Relaxed structures: Cu2FeSnS4

In Cu2FeSnS4, a fraction x of the Fe atoms was replaced by Cr. Every composition used one cell of 16 atoms with 2 of these sites, and the atoms and the lattice relaxed.

Cu2FeSnS4 (P-42m), spin-polarized, relaxed in r2SCAN (VASP):
{"group": "P-42m", "cell": {"a": 5.448, "c": 5.31}, "sites": [["Cu", "2e", 0, 0.5, 0], ["Fe", "1b", 0.5, 0.5, 0.5], ["S", "4n", 0.2602, 0.2602, 0.2361], ["Sn", "1c", 0, 0, 0.5]]}

Cu2FeSnS4 (P-42m), spin-polarized, relaxed in PBEsol (GPAW):
{"group": "P-42m", "cell": {"a": 5.39, "c": 5.284}, "sites": [["Cu", "2e", 0, 0.5, 0], ["Fe", "1b", 0.5, 0.5, 0.5], ["S", "4n", 0.2662, 0.2662, 0.2349], ["Sn", "1c", 0, 0, 0.5]]}

Cu4CrFeSn2S8 (I-4m2), spin-polarized, relaxed in PBEsol (GPAW):
{"group": "I-4m2", "cell": {"a": 7.659, "c": 10.579}, "sites": [["Cr", "2d", 0, 0.5, 0.75], ["Cu", "8g", 0.2492, 0.2492, 0], ["Fe", "2c", 0, 0.5, 0.25], ["S", "8i", 0, 0.2644, 0.6148], ["S", "8i", 0, 0.2676, 0.1174], ["Sn", "4e", 0, 0, 0.2484]]}

Cu2CrSnS4 (P-42m), spin-polarized, relaxed in r2SCAN (VASP):
{"group": "P-42m", "cell": {"a": 5.563, "c": 5.211}, "sites": [["Cr", "1b", 0.5, 0.5, 0.5], ["Cu", "2e", 0, 0.5, 0], ["S", "4n", 0.2541, 0.2541, 0.2326], ["Sn", "1c", 0, 0, 0.5]]}

Cu2CrSnS4 (P-42m), spin-polarized, relaxed in PBEsol (GPAW):
{"group": "P-42m", "cell": {"a": 5.432, "c": 5.307}, "sites": [["Cr", "1b", 0.5, 0.5, 0.5], ["Cu", "2e", 0, 0.5, 0], ["S", "4n", 0.2689, 0.2689, 0.2292], ["Sn", "1c", 0, 0, 0.5]]}
